Relaxed structures: SrH12O6Cl2

In SrH12O6Cl2, one Cl atom in 4 was replaced by Se, Br or Te. All runs used one cell of 42 atoms, in which the atoms and the lattice relaxed.

SrH12O6Cl2 (P321), relaxed in HSE06 (our DFT code) (doubtful: two programs disagree under PBEsol):
{"group": "P321", "cell": {"a": 7.972, "c": 4.213}, "sites": [["Cl", "2d", "1/3", "2/3", 0.3906], ["H", "6g", 0.0973, 0.4411, 0.0945], ["H", "6g", 0.1112, 0.7591, 0.5084], ["O", "3e", 0, 0.3202, 0], ["O", "3f", 0, 0.7782, 0.5], ["Sr", "1a", 0, 0, 0]]}

SrH12O6Cl2 (P321), relaxed in PBEsol (our DFT code) (doubtful: two programs disagree under PBEsol):
{"group": "P321", "cell": {"a": 7.84, "c": 4.092}, "sites": [["Cl", "2d", "1/3", "2/3", 0.4023], ["H", "6g", 0.1, 0.4486, 0.101], ["H", "6g", 0.115, 0.7574, 0.5126], ["O", "3e", 0, 0.3239, 0], ["O", "3f", 0, 0.7772, 0.5], ["Sr", "1a", 0, 0, 0]]}

SrH12O6Cl2 (P321), relaxed in r2SCAN (our DFT code) (doubtful: two programs disagree under PBEsol):
{"group": "P321", "cell": {"a": 7.933, "c": 4.089}, "sites": [["Cl", "2d", "1/3", "2/3", 0.5861], ["H", "6g", 0.0976, 0.653, 0.9023], ["H", "6g", 0.1121, 0.3534, 0.4848], ["O", "3e", 0, 0.6773, 0], ["O", "3f", 0, 0.2221, 0.5], ["Sr", "1a", 0, 0, 0]]}

SrH12O6Cl2 (P321), relaxed in r2SCAN+D3(BJ) (our DFT code):
{"group": "P321", "cell": {"a": 7.891, "c": 4.035}, "sites": [["Cl", "2d", "1/3", "2/3", 0.5766], ["H", "6g", 0.0979, 0.6511, 0.9006], ["H", "6g", 0.1127, 0.3552, 0.4829], ["O", "3e", 0, 0.6756, 0], ["O", "3f", 0, 0.2232, 0.5], ["Sr", "1a", 0, 0, 0]]}

SrH12O6Cl2 (P321), relaxed in HISS (our DFT code):
{"group": "P321", "cell": {"a": 7.951, "c": 4.16}, "sites": [["Cl", "2d", "1/3", "2/3", 0.6024], ["H", "6g", 0.0973, 0.6565, 0.9049], ["H", "6g", 0.1114, 0.3512, 0.4892], ["O", "3e", 0, 0.6794, 0], ["O", "3f", 0, 0.2217, 0.5], ["Sr", "1a", 0, 0, 0]]}

SrH12O6Cl2 (P321), relaxed in WC (SIESTA):
{"group": "P321", "cell": {"a": 7.739, "c": 4.044}, "sites": [["Cl", "2d", "1/3", "2/3", 0.5842], ["H", "6g", 0.101, 0.6462, 0.8923], ["H", "6g", 0.1177, 0.3625, 0.4835], ["O", "3e", 0, 0.6717, 0], ["O", "3f", 0, 0.2243, 0.5], ["Sr", "1a", 0, 0, 0]]}

Se substituting for Cl in SrH12O6Cl2 (P321), 1 in 4, spin-polarized, relaxed in HSE06 (our DFT code):
{"group": "P3", "cell": {"a": 8.097, "c": 8.369}, "sites": [["Cl", "1b", "1/3", "2/3", 0.6841], ["Cl", "1c", "2/3", "1/3", 0.3067], ["Cl", "1c", "2/3", "1/3", 0.8006], ["H", "3d", 0.0646, 0.418, 0.0643], ["H", "3d", 0.0899, 0.4332, 0.5486], ["H", "3d", 0.1025, 0.7576, 0.2468], ["H", "3d", 0.113, 0.7607, 0.753], ["H", "3d", 0.3453, 0.229, 0.2434], ["H", "3d", 0.3475, 0.2416, 0.7423], ["H", "3d", 0.4399, 0.1033, 0.4565], ["H", "3d", 0.4417, 0.1106, 0.9494], ["O", "3d", 0.004, 0.7802, 0.7488], ["O", "3d", 0.2187, 0.2139, 0.2494], ["O", "3d", 0.3205, 0.0075, 0.5039], ["O", "3d", 0.3228, 0.0147, 0.9976], ["Se", "1b", "1/3", "2/3", 0.2009], ["Sr", "1a", 0, 0, 0.498], ["Sr", "1a", 0, 0, 0.9976]]}

Se substituting for Cl in SrH12O6Cl2 (P321), 1 in 4, spin-polarized, relaxed in PBEsol (our DFT code):
{"group": "P3", "cell": {"a": 7.957, "c": 8.09}, "sites": [["Cl", "1b", "1/3", "2/3", 0.6811], ["Cl", "1c", "2/3", "1/3", 0.2959], ["Cl", "1c", "2/3", "1/3", 0.7981], ["H", "3d", 0.0704, 0.4271, 0.0727], ["H", "3d", 0.091, 0.4395, 0.5492], ["H", "3d", 0.1056, 0.7538, 0.2488], ["H", "3d", 0.116, 0.7581, 0.7555], ["H", "3d", 0.3515, 0.2306, 0.2401], ["H", "3d", 0.354, 0.2434, 0.7398], ["H", "3d", 0.4482, 0.1084, 0.4513], ["H", "3d", 0.4484, 0.1079, 0.9481], ["O", "3d", 0.0032, 0.7781, 0.7489], ["O", "3d", 0.2206, 0.2153, 0.2483], ["O", "3d", 0.3246, 0.007, 0.9968], ["O", "3d", 0.326, 0.0116, 0.5047], ["Se", "1b", "1/3", "2/3", 0.2167], ["Sr", "1a", 0, 0, 0.4979], ["Sr", "1a", 0, 0, 0.9975]]}

Se substituting for Cl in SrH12O6Cl2 (P321), 1 in 4, spin-polarized, relaxed in r2SCAN (our DFT code):
{"group": "P3", "cell": {"a": 8.055, "c": 8.115}, "sites": [["Cl", "1b", "1/3", "2/3", 0.6869], ["Cl", "1c", "2/3", "1/3", 0.2904], ["Cl", "1c", "2/3", "1/3", 0.7899], ["H", "3d", 0.0639, 0.4208, 0.0703], ["H", "3d", 0.0879, 0.4345, 0.5489], ["H", "3d", 0.1036, 0.7558, 0.25], ["H", "3d", 0.1144, 0.7604, 0.7571], ["H", "3d", 0.3465, 0.2295, 0.2394], ["H", "3d", 0.3493, 0.2432, 0.7389], ["H", "3d", 0.4439, 0.1065, 0.4543], ["H", "3d", 0.4444, 0.1089, 0.9482], ["O", "3d", 0.0043, 0.7795, 0.7492], ["O", "3d", 0.2192, 0.2149, 0.2489], ["O", "3d", 0.3241, 0.0114, 0.5048], ["O", "3d", 0.3243, 0.011, 0.9965], ["Se", "1b", "1/3", "2/3", 0.2168], ["Sr", "1a", 0, 0, 0.4985], ["Sr", "1a", 0, 0, 0.9975]]}

Se substituting for Cl in SrH12O6Cl2 (P321), 1 in 4, spin-polarized, relaxed in r2SCAN+D3(BJ) (our DFT code):
{"group": "P3", "cell": {"a": 8.01, "c": 8.013}, "sites": [["Cl", "1b", "1/3", "2/3", 0.6928], ["Cl", "1c", "2/3", "1/3", 0.2861], ["Cl", "1c", "2/3", "1/3", 0.7851], ["H", "3d", 0.0642, 0.4229, 0.071], ["H", "3d", 0.0879, 0.4366, 0.5515], ["H", "3d", 0.104, 0.7546, 0.2504], ["H", "3d", 0.1151, 0.7592, 0.7589], ["H", "3d", 0.3487, 0.2308, 0.2387], ["H", "3d", 0.3516, 0.245, 0.7381], ["H", "3d", 0.4462, 0.1064, 0.4539], ["H", "3d", 0.4463, 0.1087, 0.9464], ["O", "3d", 0.0042, 0.7779, 0.7494], ["O", "3d", 0.2206, 0.2159, 0.2489], ["O", "3d", 0.3255, 0.01, 0.9953], ["O", "3d", 0.3256, 0.0108, 0.5049], ["Se", "1b", "1/3", "2/3", 0.2178], ["Sr", "1a", 0, 0, 0.4989], ["Sr", "1a", 0, 0, 0.9974]]}

Br substituting for Cl in SrH12O6Cl2 (P321), 1 in 4, relaxed in HSE06 (our DFT code):
{"group": "P3", "cell": {"a": 8.043, "c": 8.451}, "sites": [["Br", "1b", "1/3", "2/3", 0.2044], ["Cl", "1b", "1/3", "2/3", 0.6954], ["Cl", "1c", "2/3", "1/3", 0.3096], ["Cl", "1c", "2/3", "1/3", 0.8033], ["H", "3d", 0.0888, 0.4338, 0.0428], ["H", "3d", 0.0965, 0.4382, 0.5484], ["H", "3d", 0.1038, 0.7606, 0.256], ["H", "3d", 0.1116, 0.7595, 0.7533], ["H", "3d", 0.3492, 0.2328, 0.2465], ["H", "3d", 0.3498, 0.2409, 0.7442], ["H", "3d", 0.4388, 0.0977, 0.4565], ["H", "3d", 0.4398, 0.1034, 0.9483], ["O", "3d", 0.0016, 0.779, 0.7494], ["O", "3d", 0.22, 0.2138, 0.2511], ["O", "3d", 0.3188, 0.0013, 0.5036], ["O", "3d", 0.3201, 0.0066, 0.9958], ["Sr", "1a", 0, 0, 0.5012], ["Sr", "1a", 0, 0, 0.9987]]}

Br substituting for Cl in SrH12O6Cl2 (P321), 1 in 4, relaxed in PBEsol (our DFT code):
{"group": "P3", "cell": {"a": 7.908, "c": 8.205}, "sites": [["Br", "1b", "1/3", "2/3", 0.211], ["Cl", "1b", "1/3", "2/3", 0.7007], ["Cl", "1c", "2/3", "1/3", 0.3036], ["Cl", "1c", "2/3", "1/3", 0.7971], ["H", "3d", 0.0917, 0.4416, 0.0463], ["H", "3d", 0.099, 0.4455, 0.5516], ["H", "3d", 0.1072, 0.7588, 0.2579], ["H", "3d", 0.1151, 0.7573, 0.7553], ["H", "3d", 0.3546, 0.2341, 0.2441], ["H", "3d", 0.3555, 0.2424, 0.7421], ["H", "3d", 0.4462, 0.1006, 0.4531], ["H", "3d", 0.4473, 0.1058, 0.9452], ["O", "3d", 0.0015, 0.7776, 0.7496], ["O", "3d", 0.221, 0.2144, 0.2509], ["O", "3d", 0.3227, 0.0018, 0.5039], ["O", "3d", 0.3239, 0.0063, 0.996], ["Sr", "1a", 0, 0, 0.5014], ["Sr", "1a", 0, 0, 0.9985]]}

Br substituting for Cl in SrH12O6Cl2 (P321), 1 in 4, relaxed in r2SCAN (our DFT code):
{"group": "P3", "cell": {"a": 8.002, "c": 8.207}, "sites": [["Br", "1b", "1/3", "2/3", 0.2162], ["Cl", "1b", "1/3", "2/3", 0.708], ["Cl", "1c", "2/3", "1/3", 0.2969], ["Cl", "1c", "2/3", "1/3", 0.7916], ["H", "3d", 0.0896, 0.4378, 0.0439], ["H", "3d", 0.0961, 0.441, 0.5508], ["H", "3d", 0.1043, 0.76, 0.2586], ["H", "3d", 0.1123, 0.7588, 0.7569], ["H", "3d", 0.3502, 0.2328, 0.2427], ["H", "3d", 0.3512, 0.2413, 0.741], ["H", "3d", 0.442, 0.0982, 0.4549], ["H", "3d", 0.443, 0.1035, 0.9465], ["O", "3d", 0.0016, 0.7785, 0.7497], ["O", "3d", 0.2201, 0.2138, 0.2507], ["O", "3d", 0.3214, 0.0021, 0.5045], ["O", "3d", 0.3225, 0.0061, 0.9956], ["Sr", "1a", 0, 0, 0.5015], ["Sr", "1a", 0, 0, 0.9985]]}

Br substituting for Cl in SrH12O6Cl2 (P321), 1 in 4, relaxed in r2SCAN+D3(BJ) (our DFT code):
{"group": "P3", "cell": {"a": 7.958, "c": 8.102}, "sites": [["Br", "1b", "1/3", "2/3", 0.2201], ["Cl", "1b", "1/3", "2/3", 0.7124], ["Cl", "1c", "2/3", "1/3", 0.2926], ["Cl", "1c", "2/3", "1/3", 0.7875], ["H", "3d", 0.0904, 0.4404, 0.0444], ["H", "3d", 0.0962, 0.4431, 0.552], ["H", "3d", 0.1047, 0.7587, 0.2592], ["H", "3d", 0.1129, 0.7575, 0.7579], ["H", "3d", 0.352, 0.2336, 0.2416], ["H", "3d", 0.3531, 0.2425, 0.7401], ["H", "3d", 0.4443, 0.0987, 0.4542], ["H", "3d", 0.4452, 0.1037, 0.9457], ["O", "3d", 0.0015, 0.7772, 0.7497], ["O", "3d", 0.2213, 0.2148, 0.2505], ["O", "3d", 0.3232, 0.0024, 0.5049], ["O", "3d", 0.3241, 0.0058, 0.9955], ["Sr", "1a", 0, 0, 0.5015], ["Sr", "1a", 0, 0, 0.9983]]}

Br substituting for Cl in SrH12O6Cl2 (P321), 1 in 4, relaxed in HISS (our DFT code):
{"group": "P3", "cell": {"a": 8.023, "c": 8.343}, "sites": [["Br", "1b", "1/3", "2/3", 0.2081], ["Cl", "1b", "1/3", "2/3", 0.6985], ["Cl", "1c", "2/3", "1/3", 0.3062], ["Cl", "1c", "2/3", "1/3", 0.8], ["H", "3d", 0.0888, 0.4335, 0.0432], ["H", "3d", 0.0968, 0.438, 0.5482], ["H", "3d", 0.1037, 0.7616, 0.2571], ["H", "3d", 0.1116, 0.7604, 0.7543], ["H", "3d", 0.3482, 0.2316, 0.2453], ["H", "3d", 0.349, 0.2399, 0.7432], ["H", "3d", 0.4384, 0.0978, 0.4561], ["H", "3d", 0.4396, 0.1037, 0.9483], ["O", "3d", 0.0016, 0.779, 0.7495], ["O", "3d", 0.2199, 0.2135, 0.251], ["O", "3d", 0.3191, 0.0013, 0.5034], ["O", "3d", 0.3206, 0.0067, 0.996], ["Sr", "1a", 0, 0, 0.5013], ["Sr", "1a", 0, 0, 0.9987]]}

Br substituting for Cl in SrH12O6Cl2 (P321), 1 in 4, relaxed in WC (SIESTA):
{"group": "P3", "cell": {"a": 7.801, "c": 8.106}, "sites": [["Br", "1b", "1/3", "2/3", 0.2176], ["Cl", "1b", "1/3", "2/3", 0.7073], ["Cl", "1c", "2/3", "1/3", 0.2965], ["Cl", "1c", "2/3", "1/3", 0.7898], ["H", "3d", 0.0933, 0.4486, 0.05], ["H", "3d", 0.0998, 0.4517, 0.5552], ["H", "3d", 0.1098, 0.7565, 0.2599], ["H", "3d", 0.1177, 0.755, 0.7574], ["H", "3d", 0.3601, 0.237, 0.242], ["H", "3d", 0.3607, 0.2449, 0.7403], ["H", "3d", 0.4523, 0.1014, 0.4491], ["H", "3d", 0.4534, 0.1061, 0.9419], ["O", "3d", 0.0013, 0.7759, 0.7497], ["O", "3d", 0.2229, 0.2161, 0.2506], ["O", "3d", 0.327, 0.0018, 0.5036], ["O", "3d", 0.3283, 0.0056, 0.9962], ["Sr", "1a", 0, 0, 0.5015], ["Sr", "1a", 0, 0, 0.9987]]}

Te substituting for Cl in SrH12O6Cl2 (P321), 1 in 4, spin-polarized, relaxed in HSE06 (our DFT code) (doubtful: two programs disagree under PBEsol):
{"group": "P3", "cell": {"a": 8.226, "c": 8.396}, "sites": [["Cl", "1b", "1/3", "2/3", 0.6715], ["Cl", "1c", "2/3", "1/3", 0.3129], ["Cl", "1c", "2/3", "1/3", 0.8026], ["H", "3d", 0.0527, 0.4065, 0.0604], ["H", "3d", 0.0844, 0.4259, 0.5493], ["H", "3d", 0.0918, 0.7599, 0.2497], ["H", "3d", 0.1134, 0.7624, 0.7511], ["H", "3d", 0.3406, 0.2176, 0.2447], ["H", "3d", 0.3422, 0.24, 0.7393], ["H", "3d", 0.4371, 0.1081, 0.4617], ["H", "3d", 0.4386, 0.1175, 0.944], ["O", "3d", 0.0068, 0.7826, 0.7478], ["O", "3d", 0.2159, 0.2026, 0.251], ["O", "3d", 0.3202, 0.0144, 0.5104], ["O", "3d", 0.3214, 0.0218, 0.9915], ["Sr", "1a", 0, 0, 0.4995], ["Sr", "1a", 0, 0, 0.9962], ["Te", "1b", "1/3", "2/3", 0.2147]]}

Te substituting for Cl in SrH12O6Cl2 (P321), 1 in 4, spin-polarized, relaxed in PBEsol (our DFT code) (doubtful: two programs disagree under PBEsol):
{"group": "P3", "cell": {"a": 8.057, "c": 8.149}, "sites": [["Cl", "1b", "1/3", "2/3", 0.6808], ["Cl", "1c", "2/3", "1/3", 0.3034], ["Cl", "1c", "2/3", "1/3", 0.7958], ["H", "3d", 0.0575, 0.416, 0.0664], ["H", "3d", 0.0874, 0.4342, 0.5545], ["H", "3d", 0.0947, 0.7574, 0.2504], ["H", "3d", 0.1163, 0.7596, 0.7554], ["H", "3d", 0.3489, 0.2205, 0.2421], ["H", "3d", 0.3498, 0.2425, 0.7368], ["H", "3d", 0.4451, 0.109, 0.4574], ["H", "3d", 0.4454, 0.115, 0.9398], ["O", "3d", 0.0054, 0.7799, 0.7479], ["O", "3d", 0.2186, 0.2028, 0.2495], ["O", "3d", 0.3237, 0.0141, 0.9885], ["O", "3d", 0.3246, 0.0142, 0.5113], ["Sr", "1a", 0, 0, 0.4996], ["Sr", "1a", 0, 0, 0.9956], ["Te", "1b", "1/3", "2/3", 0.2247]]}

Te substituting for Cl in SrH12O6Cl2 (P321), 1 in 4, spin-polarized, relaxed in r2SCAN (our DFT code) (doubtful: two programs disagree under PBEsol):
{"group": "P3", "cell": {"a": 8.171, "c": 8.158}, "sites": [["Cl", "1b", "1/3", "2/3", 0.6851], ["Cl", "1c", "2/3", "1/3", 0.2982], ["Cl", "1c", "2/3", "1/3", 0.7891], ["H", "3d", 0.0528, 0.4106, 0.0622], ["H", "3d", 0.0826, 0.4279, 0.5551], ["H", "3d", 0.0922, 0.7583, 0.251], ["H", "3d", 0.1148, 0.762, 0.7566], ["H", "3d", 0.3429, 0.2182, 0.241], ["H", "3d", 0.3446, 0.242, 0.7362], ["H", "3d", 0.4407, 0.1088, 0.4613], ["H", "3d", 0.4411, 0.1159, 0.9396], ["O", "3d", 0.0068, 0.7815, 0.7484], ["O", "3d", 0.217, 0.2028, 0.2502], ["O", "3d", 0.3229, 0.0157, 0.5126], ["O", "3d", 0.3232, 0.0185, 0.9883], ["Sr", "1a", 0, 0, 0.5003], ["Sr", "1a", 0, 0, 0.9957], ["Te", "1b", "1/3", "2/3", 0.2236]]}

Te substituting for Cl in SrH12O6Cl2 (P321), 1 in 4, spin-polarized, relaxed in r2SCAN+D3(BJ) (our DFT code):
{"group": "P3", "cell": {"a": 8.122, "c": 8.054}, "sites": [["Cl", "1b", "1/3", "2/3", 0.6896], ["Cl", "1c", "2/3", "1/3", 0.2931], ["Cl", "1c", "2/3", "1/3", 0.7849], ["H", "3d", 0.0537, 0.4132, 0.0633], ["H", "3d", 0.0821, 0.4296, 0.5576], ["H", "3d", 0.092, 0.7567, 0.2514], ["H", "3d", 0.1154, 0.7603, 0.7583], ["H", "3d", 0.3451, 0.2189, 0.2397], ["H", "3d", 0.3472, 0.244, 0.7354], ["H", "3d", 0.4429, 0.1149, 0.9381], ["H", "3d", 0.4429, 0.1093, 0.4608], ["O", "3d", 0.0066, 0.7796, 0.7486], ["O", "3d", 0.2185, 0.2033, 0.2497], ["O", "3d", 0.3243, 0.0166, 0.987], ["O", "3d", 0.3246, 0.016, 0.5132], ["Sr", "1a", 0, 0, 0.5006], ["Sr", "1a", 0, 0, 0.9952], ["Te", "1b", "1/3", "2/3", 0.2274]]}

Te substituting for Cl in SrH12O6Cl2 (P321), 1 in 4, spin-polarized, relaxed in HISS (our DFT code):
{"group": "P3", "cell": {"a": 8.202, "c": 8.303}, "sites": [["Cl", "1b", "1/3", "2/3", 0.6755], ["Cl", "1c", "2/3", "1/3", 0.3094], ["Cl", "1c", "2/3", "1/3", 0.7969], ["H", "3d", 0.0507, 0.4057, 0.0606], ["H", "3d", 0.0842, 0.4253, 0.5507], ["H", "3d", 0.091, 0.7609, 0.2506], ["H", "3d", 0.1138, 0.7632, 0.7523], ["H", "3d", 0.34, 0.216, 0.2436], ["H", "3d", 0.3414, 0.2394, 0.738], ["H", "3d", 0.4368, 0.1084, 0.4625], ["H", "3d", 0.4384, 0.1182, 0.9421], ["O", "3d", 0.0071, 0.7825, 0.7481], ["O", "3d", 0.216, 0.2017, 0.251], ["O", "3d", 0.3203, 0.0144, 0.5111], ["O", "3d", 0.3226, 0.0233, 0.9915], ["Sr", "1a", 0, 0, 0.4998], ["Sr", "1a", 0, 0, 0.9957], ["Te", "1b", "1/3", "2/3", 0.2168]]}
